Relaxed structures: MgY2Ag

The Mg and Ag atoms of MgY2Ag were arranged in different patterns on the sites that they share. All patterns used one cell of 16 atoms with 8 of these sites, and the atoms and the lattice relaxed.

MgY2Ag (P21/m), relaxed in r2SCAN (VASP):
{"group": "P2_1/m", "cell": {"a": 7.96, "b": 3.638, "c": 8.196, "beta": 118.42}, "sites": [["Ag", "2e", 0.0865, 0.75, 0.1617], ["Mg", "2e", 0.1341, 0.75, 0.7109], ["Y", "2e", 0.3221, 0.25, 0.5071], ["Y", "2e", 0.3638, 0.25, 0.0908]]}

MgY2Ag (P21/m), relaxed in PBEsol (VASP):
{"group": "P2_1/m", "cell": {"a": 7.888, "b": 3.575, "c": 8.013, "beta": 118.06}, "sites": [["Ag", "2e", 0.0875, 0.75, 0.1615], ["Mg", "2e", 0.1291, 0.75, 0.709], ["Y", "2e", 0.3254, 0.25, 0.509], ["Y", "2e", 0.3654, 0.25, 0.0907]]}

MgY2Ag (Ima2), relaxed in PBEsol (VASP):
{"group": "Ima2", "cell": {"a": 7.288, "b": 7.555, "c": 14.352}, "sites": [["Ag", "4a", 0, 0, 0.2132], ["Ag", "4b", 0.25, 0.2411, 0.1111], ["Mg", "4a", 0, 0, 0.7225], ["Mg", "4b", 0.25, 0.7247, 0.6206], ["Y", "4a", 0, 0, 0.4999], ["Y", "4a", 0, 0, 0.984], ["Y", "4b", 0.25, 0.2215, 0.3316], ["Y", "4b", 0.25, 0.7343, 0.8462]]}

MgY2Ag (I-4m2), relaxed in PBEsol (VASP):
{"group": "I-4m2", "cell": {"a": 7.443, "c": 14.272}, "sites": [["Ag", "8i", 0, 0.2444, 0.5494], ["Mg", "8i", 0, 0.2668, 0.0532], ["Y", "8i", 0, 0.2325, 0.3236], ["Y", "8i", 0, 0.2651, 0.8296]]}
